Relaxed structures: In3Ga4As2Sb5

One point defect at a time was put into In3Ga4As2Sb5: As vacancy (next to 3 Ga and 1 In); Sb vacancy (site 3 of 5); Sb vacancy (site 4 of 5). The perfect cell has 28 atoms. Its lattice was held, and the atoms relaxed.

A neutral As vacancy (next to 3 Ga and 1 In) in In3Ga4As2Sb5 (P1), 28-atom cell, relaxed in r2SCAN:
27
Lattice="0.001 -8.7342 0.0001 -9.5263 -2.1824 -0.0181 3.9928 -4.3674 -9.9428" pbc="T T T"
In 3.949 -8.718 -9.914
Sb 2.655 -6.243 -9.678
Sb 2.692 -11.218 -9.648
In -4.322 -6.542 -9.392
Ga -2.434 -13.114 -8.606
Ga -2.372 -8.722 -8.565
As -3.56 -10.906 -8.185
In 1.403 -10.97 -7.171
In 1.448 -6.52 -7.164
Sb -0.281 -8.721 -6.757
Sb -0.393 -4.41 -6.795
Ga -4.49 -10.915 -5.871
As -5.904 -8.744 -5.575
As -5.917 -4.352 -5.557
Ga -4.762 -6.545 -5.348
Ga -1.155 -4.326 -4.28
Ga -1.086 -8.775 -4.215
Sb -2.671 -10.902 -3.881
Sb -2.574 -6.56 -3.842
In -6.929 -8.767 -3.117
In -6.835 -4.346 -3.044
Sb 0.946 -4.355 -2.653
Sb 0.965 -8.758 -2.444
Ga -3.435 -6.608 -1.296
Ga -3.498 -2.115 -1.326
Sb -5.049 -8.701 -1
Sb -4.904 -4.388 -0.933

A neutral As vacancy (next to 3 Ga and 1 In) in In3Ga4As2Sb5 (P1), 28-atom cell, relaxed in PBEsol:
27
Lattice="0.0006 -8.7053 0 -9.4733 -2.1757 -0.0224 3.9658 -4.353 -9.8981" pbc="T T T"
Sb 2.696 -11.287 -9.704
Sb 2.69 -6.15 -9.675
In -4.158 -6.549 -8.738
Ga -2.29 -12.962 -8.536
Ga -2.278 -8.763 -8.509
As -3.573 -10.869 -8.142
In 1.464 -10.913 -7.182
In 1.466 -6.52 -7.162
Sb -0.253 -8.709 -6.716
Sb -0.325 -4.377 -6.737
Ga -4.567 -10.87 -5.84
Ga -4.663 -6.514 -5.813
As -5.911 -8.733 -5.532
As -5.918 -4.296 -5.516
Ga -1.07 -8.727 -4.151
Ga -1.192 -4.342 -4.245
Sb -2.659 -6.563 -3.987
Sb -2.675 -10.857 -3.905
In -6.976 -8.827 -3.098
In -6.874 -4.231 -3.023
Sb 0.933 -4.335 -2.657
Sb 0.778 -8.72 -2.154
Ga -3.43 -6.588 -1.396
Ga -3.461 -2.106 -1.342
Sb -5.043 -8.685 -1.031
Sb -4.882 -4.364 -0.959
In -0.059 -4.359 -0.006

A neutral Sb vacancy (site 3 of 5) in In3Ga4As2Sb5 (P1), 28-atom cell, relaxed in r2SCAN:
27
Lattice="0.001 -8.7342 0.0001 -9.5263 -2.1824 -0.0181 3.9928 -4.3674 -9.9428" pbc="T T T"
In -5.352 -10.932 -9.853
In -5.355 -6.54 -9.941
Sb 2.424 -10.921 -9.605
Sb 2.43 -6.55 -9.631
Ga -2 -13.027 -8.467
Ga -1.99 -8.803 -8.471
As -3.317 -6.555 -8.221
As -3.382 -10.907 -8.091
In 1.477 -6.546 -6.997
In 1.357 -10.942 -6.92
Sb -0.285 -8.673 -6.417
Sb -0.315 -4.451 -6.399
Ga -4.816 -6.552 -6.267
Ga -4.431 -10.898 -5.823
As -5.805 -8.716 -5.499
As -5.834 -4.366 -5.549
Ga -1.431 -8.495 -3.891
Ga -1.476 -4.626 -3.878
Sb -2.655 -10.919 -3.811
In -6.832 -8.682 -2.989
In -6.853 -4.414 -3.037
Sb 0.987 -8.718 -2.68
Sb 0.895 -4.379 -2.619
Ga -2.922 -6.544 -2.024
Ga -3.667 -2.179 -1.362
Sb -4.817 -8.548 -1.016
Sb -4.833 -4.541 -1.036

A neutral Sb vacancy (site 3 of 5) in In3Ga4As2Sb5 (P1), 28-atom cell, relaxed in PBEsol:
27
Lattice="0.0006 -8.7053 0 -9.4733 -2.1757 -0.0224 3.9658 -4.353 -9.8981" pbc="T T T"
In -5.302 -6.505 -9.91
In -5.307 -10.924 -9.833
Sb 2.359 -10.893 -9.567
Sb 2.411 -6.528 -9.601
Ga -1.975 -12.98 -8.425
Ga -1.966 -8.774 -8.428
As -3.27 -6.529 -8.195
As -3.361 -10.87 -8.059
In 1.483 -6.522 -6.966
In 1.354 -10.905 -6.856
Sb -0.286 -8.635 -6.358
Sb -0.314 -4.44 -6.347
Ga -4.765 -6.522 -6.23
Ga -4.405 -10.857 -5.79
As -5.766 -8.686 -5.47
As -5.792 -4.34 -5.512
Ga -1.496 -8.389 -3.867
Ga -1.55 -4.693 -3.867
Sb -2.601 -10.884 -3.815
In -6.794 -8.651 -2.973
In -6.808 -4.402 -3.007
Sb 0.95 -8.687 -2.699
Sb 0.849 -4.367 -2.642
Ga -2.933 -6.536 -2.047
Ga -3.648 -2.177 -1.386
Sb -4.776 -8.503 -1.011
Sb -4.783 -4.549 -1.018

A neutral Sb vacancy (site 4 of 5) in In3Ga4As2Sb5 (P1), 28-atom cell, relaxed in r2SCAN:
27
Lattice="0.001 -8.7342 0.0001 -9.5263 -2.1824 -0.0181 3.9928 -4.3674 -9.9428" pbc="T T T"
Sb 2.216 -11.003 -9.795
Sb 2.301 -6.489 -9.744
Ga -2.128 -8.734 -8.484
As -3.572 -10.894 -8.164
As -3.526 -6.56 -8.147
Ga -2.363 -13.081 -7.996
In 1.574 -10.885 -7.07
In 1.614 -6.583 -6.983
Sb -0.171 -8.726 -6.659
Sb -0.115 -4.37 -6.617
Ga -4.458 -10.901 -5.801
Ga -4.518 -6.558 -5.837
As -5.806 -4.357 -5.492
As -5.755 -8.733 -5.367
Ga -1.047 -8.655 -4.169
Ga -1.04 -4.426 -4.111
Sb -2.515 -10.914 -3.877
Sb -2.651 -6.537 -3.91
In -7.051 -4.356 -3.094
Sb -8.329 -10.649 -2.688
Sb -8.329 -6.802 -2.669
In -5.925 -8.759 -2.545
Ga -3.925 -6.72 -1.547
Ga -3.83 -2.07 -1.53
Sb -5.119 -4.364 -1.026
In -9.425 -10.896 -0.109
In -0.039 -4.404 -0.118

A neutral Sb vacancy (site 4 of 5) in In3Ga4As2Sb5 (P1), 28-atom cell, relaxed in PBEsol:
27
Lattice="0.0006 -8.7053 0 -9.4733 -2.1757 -0.0224 3.9658 -4.353 -9.8981" pbc="T T T"
Sb 2.184 -10.973 -9.767
Sb 2.272 -6.474 -9.708
Ga -2.133 -8.71 -8.459
As -3.562 -10.859 -8.141
As -3.51 -6.544 -8.119
Ga -2.339 -13.039 -7.991
In 1.585 -10.842 -7.044
In 1.617 -6.565 -6.95
Sb -0.183 -8.7 -6.629
Sb -0.11 -4.35 -6.579
Ga -4.43 -10.869 -5.776
Ga -4.501 -6.538 -5.817
As -5.77 -4.343 -5.456
As -5.725 -8.71 -5.323
Ga -1.051 -8.622 -4.142
Ga -1.042 -4.406 -4.085
Sb -2.652 -6.51 -3.884
Sb -2.511 -10.877 -3.841
In -7.032 -4.342 -3.076
Sb -8.267 -10.575 -2.695
Sb -8.262 -6.827 -2.688
In -5.831 -8.734 -2.506
Ga -3.946 -6.712 -1.533
Ga -3.858 -2.019 -1.507
Sb -5.09 -4.343 -1.029
In -9.362 -10.865 -0.126
In -0.026 -4.395 -0.142
